Relaxed structures: Lu2C2N4O

Biaxial strain was applied to Lu2C2N4O in the (001) plane. Positive strain is tensile. The atoms and the rest of the lattice relaxed, so that the only stress is the imposed one.

Lu2C2N4O (C2/c), relaxed in HSE06 (VASP):
{"group": "C2/c", "cell": {"a": 12.645, "b": 5.783, "c": 5.764, "beta": 103.92}, "sites": [["C", "8f", 0.1539, 0.2797, 0.6089], ["Lu", "8f", 0.0988, 0.2132, 0.0756], ["N", "8f", 0.0927, 0.3927, 0.452], ["N", "8f", 0.2099, 0.1592, 0.7644], ["O", "4e", 0, 0.0316, 0.75]]}

Lu2C2N4O (C2/c), -0.5% biaxial strain in the (001) plane, relaxed in HSE06 (VASP):
{"group": "C2/c", "cell": {"a": 12.585, "b": 5.754, "c": 5.78, "beta": 103.77}, "sites": [["C", "8f", 0.1541, 0.2796, 0.6089], ["Lu", "8f", 0.0989, 0.2131, 0.0754], ["N", "8f", 0.0928, 0.3921, 0.4517], ["N", "8f", 0.2101, 0.1595, 0.7648], ["O", "4e", 0, 0.0323, 0.75]]}

Lu2C2N4O (C2/c), -0.5% biaxial strain in the (001) plane, relaxed in PBEsol (GPAW):
{"group": "C2/c", "cell": {"a": 12.43, "b": 5.687, "c": 5.722, "beta": 103.41}, "sites": [["C", "8f", 0.1543, 0.2783, 0.1089], ["Lu", "8f", 0.0992, 0.2129, 0.5752], ["N", "8f", 0.092, 0.3926, 0.9495], ["N", "8f", 0.211, 0.1559, 0.2677], ["O", "4e", 0, 0.0336, 0.25]]}

Lu2C2N4O (C2/c), -0.5% biaxial strain in the (001) plane, relaxed in r2SCAN (VASP):
{"group": "C2/c", "cell": {"a": 12.562, "b": 5.732, "c": 5.761, "beta": 103.69}, "sites": [["C", "8f", 0.1541, 0.2787, 0.1084], ["Lu", "8f", 0.0994, 0.2126, 0.5755], ["N", "8f", 0.0926, 0.3925, 0.9507], ["N", "8f", 0.2101, 0.1572, 0.2654], ["O", "4e", 0, 0.0328, 0.25]]}

Lu2C2N4O (C2/c), -1% biaxial strain in the (001) plane, relaxed in HSE06 (VASP):
{"group": "C2/c", "cell": {"a": 12.522, "b": 5.726, "c": 5.793, "beta": 103.62}, "sites": [["C", "8f", 0.1543, 0.2794, 0.6089], ["Lu", "8f", 0.099, 0.2131, 0.0753], ["N", "8f", 0.0929, 0.3914, 0.4514], ["N", "8f", 0.2103, 0.1597, 0.7652], ["O", "4e", 0, 0.033, 0.75]]}

Lu2C2N4O (C2/c), -1% biaxial strain in the (001) plane, relaxed in PBEsol (GPAW):
{"group": "C2/c", "cell": {"a": 12.367, "b": 5.658, "c": 5.738, "beta": 103.24}, "sites": [["C", "8f", 0.1544, 0.2782, 0.1089], ["Lu", "8f", 0.0993, 0.2128, 0.575], ["N", "8f", 0.0921, 0.3918, 0.9491], ["N", "8f", 0.2112, 0.1564, 0.2681], ["O", "4e", 0, 0.0344, 0.25]]}

Lu2C2N4O (C2/c), -1% biaxial strain in the (001) plane, relaxed in r2SCAN (VASP):
{"group": "C2/c", "cell": {"a": 12.499, "b": 5.703, "c": 5.777, "beta": 103.55}, "sites": [["C", "8f", 0.1543, 0.2786, 0.6085], ["Lu", "8f", 0.0995, 0.2125, 0.0756], ["N", "8f", 0.0927, 0.3918, 0.4504], ["N", "8f", 0.2104, 0.1574, 0.7658], ["O", "4e", 0, 0.0336, 0.75]]}

Lu2C2N4O (C2/c), -1.5% biaxial strain in the (001) plane, relaxed in HSE06 (VASP):
{"group": "C2/c", "cell": {"a": 12.459, "b": 5.697, "c": 5.809, "beta": 103.45}, "sites": [["C", "8f", 0.1545, 0.2793, 0.1089], ["Lu", "8f", 0.0991, 0.213, 0.5751], ["N", "8f", 0.093, 0.3907, 0.951], ["N", "8f", 0.2105, 0.16, 0.2657], ["O", "4e", 0, 0.0338, 0.25]]}

Lu2C2N4O (C2/c), -1.5% biaxial strain in the (001) plane, relaxed in PBEsol (GPAW):
{"group": "C2/c", "cell": {"a": 12.305, "b": 5.63, "c": 5.754, "beta": 103.07}, "sites": [["C", "8f", 0.1546, 0.2781, 0.1089], ["Lu", "8f", 0.0994, 0.2127, 0.5748], ["N", "8f", 0.0922, 0.3911, 0.9487], ["N", "8f", 0.2113, 0.1568, 0.2685], ["O", "4e", 0, 0.0352, 0.25]]}

Lu2C2N4O (C2/c), -1.5% biaxial strain in the (001) plane, relaxed in r2SCAN (VASP):
{"group": "C2/c", "cell": {"a": 12.436, "b": 5.674, "c": 5.793, "beta": 103.37}, "sites": [["C", "8f", 0.1545, 0.2784, 0.6085], ["Lu", "8f", 0.0994, 0.2126, 0.0753], ["N", "8f", 0.0928, 0.3909, 0.4501], ["N", "8f", 0.2106, 0.1579, 0.7663], ["O", "4e", 0, 0.0344, 0.75]]}

Lu2C2N4O (C2/c), -1.5% biaxial strain in the (001) plane, other dimensions held, relaxed in HSE06 (VASP):
{"group": "C2/c", "cell": {"a": 12.459, "b": 5.697, "c": 5.76, "beta": 103.73}, "sites": [["C", "8f", 0.1544, 0.2786, 0.1089], ["Lu", "8f", 0.0993, 0.2129, 0.5755], ["N", "8f", 0.0928, 0.3917, 0.9509], ["N", "8f", 0.2106, 0.1572, 0.2654], ["O", "4e", 0, 0.0336, 0.25]]}

Lu2C2N4O (C2/c), -1.5% biaxial strain in the (001) plane, other dimensions held, relaxed in PBEsol (GPAW):
{"group": "C2/c", "cell": {"a": 12.305, "b": 5.63, "c": 5.701, "beta": 103.38}, "sites": [["C", "8f", 0.1546, 0.2774, 0.1089], ["Lu", "8f", 0.0996, 0.2127, 0.5753], ["N", "8f", 0.092, 0.3923, 0.9487], ["N", "8f", 0.2114, 0.1537, 0.2683], ["O", "4e", 0, 0.0349, 0.25]]}

Lu2C2N4O (C2/c), -1.5% biaxial strain in the (001) plane, other dimensions held, relaxed in r2SCAN (VASP):
{"group": "C2/c", "cell": {"a": 12.436, "b": 5.674, "c": 5.741, "beta": 103.68}, "sites": [["C", "8f", 0.1544, 0.2778, 0.6086], ["Lu", "8f", 0.0997, 0.2126, 0.0758], ["N", "8f", 0.0925, 0.3921, 0.45], ["N", "8f", 0.2107, 0.155, 0.7662], ["O", "4e", 0, 0.0342, 0.75]]}
